V2S5 (P21/m)

V2S5 was built from V2O5 (P21/m) by replacing O by S.

Our DFT code relaxed the cell in r2SCAN+D3(BJ), with our DFT code's soft PAW datasets, plane waves to 500 eV, Gaussian smearing of 0.1 eV. A copy was also relaxed with the hybrid HSE06+D3(BJ) (our DFT code), rVV10 (our DFT code) and the machine-learned potential PET-MAD-S 1.6+D3(BJ).

Computing times, on virtual CPUs of a shared AMD EPYC server
Method | k-points | One run
r2SCAN+D3(BJ) (our DFT code) | 4×8×4 | 66 s on 1 CPU
rVV10 (our DFT code) | 4×8×4 | 50 s on 1 CPU
r2SCAN (our DFT code) | 4×8×4 | 62 s on 1 CPU
TASK (VASP) | 4×8×4 | not given
PBE0 (VASP) | 3×4×2 | not given
HSE06+D3(BJ) (our DFT code) | 4×8×4 | 84 s on 6 CPUs
PET-MAD-S 1.6+D3(BJ) | n/a | under 1 s on 1 CPU
One run is the wall time to compute the 14-atom cell from scratch, at fixed geometry with those k-points, plus any analysis of its bands, orbitals and charges, which differs between methods.

The formation energy's elemental references include the S8 molecule. HSE06+D3(BJ) (our DFT code): In tests on layered crystals, this functional made a layer's own lattice about 1% too small, and put the layers about 3% too close.

Monoclinic, P21/m (No. 11), with a = 7.507 Å, b = 4.465 Å, c = 8.394 Å, β = 92.0°
S 2e (0.051, 3/4, 0.168), 2e (0.745, 1/4, 0.303), 2e (0.554, 1/4, 0.664), 2e (0.343, 1/4, 0.002), 2e (0.131, 1/4, 0.478)
V 2e (0.190, 3/4, 0.408), 2e (0.238, 1/4, 0.777)

V has 6 S at 2.02 to 2.62 Å.

Band gap (eV): r2SCAN+D3(BJ) gives 0.00, HSE06+D3(BJ) gives 0.32, rVV10 gives 0.00
Formation energy (eV/atom): r2SCAN+D3(BJ) gives −0.721, HSE06+D3(BJ) gives −0.653, rVV10 gives −0.695
Volume per atom (Å³): r2SCAN+D3(BJ) gives 20.08, HSE06+D3(BJ) gives 19.08, rVV10 gives 20.83, PET-MAD-S 1.6+D3(BJ) gives 19.91
Bulk modulus (GPa): PET-MAD-S 1.6+D3(BJ) gives 41
Harmonic-mean electron mass (m_e): HSE06+D3(BJ) gives 0.411
Harmonic-mean hole mass (m_e): HSE06+D3(BJ) gives 0.28

It has no band gap in r2SCAN+D3(BJ). PBE0 typically makes a semiconductor's gap 0.5 eV too wide. The hybrid PBE0 in the program VASP disagrees on the band gap, giving 0.98 eV.

At 0 K, r2SCAN+D3(BJ) finds no imaginary vibration at the zone centre.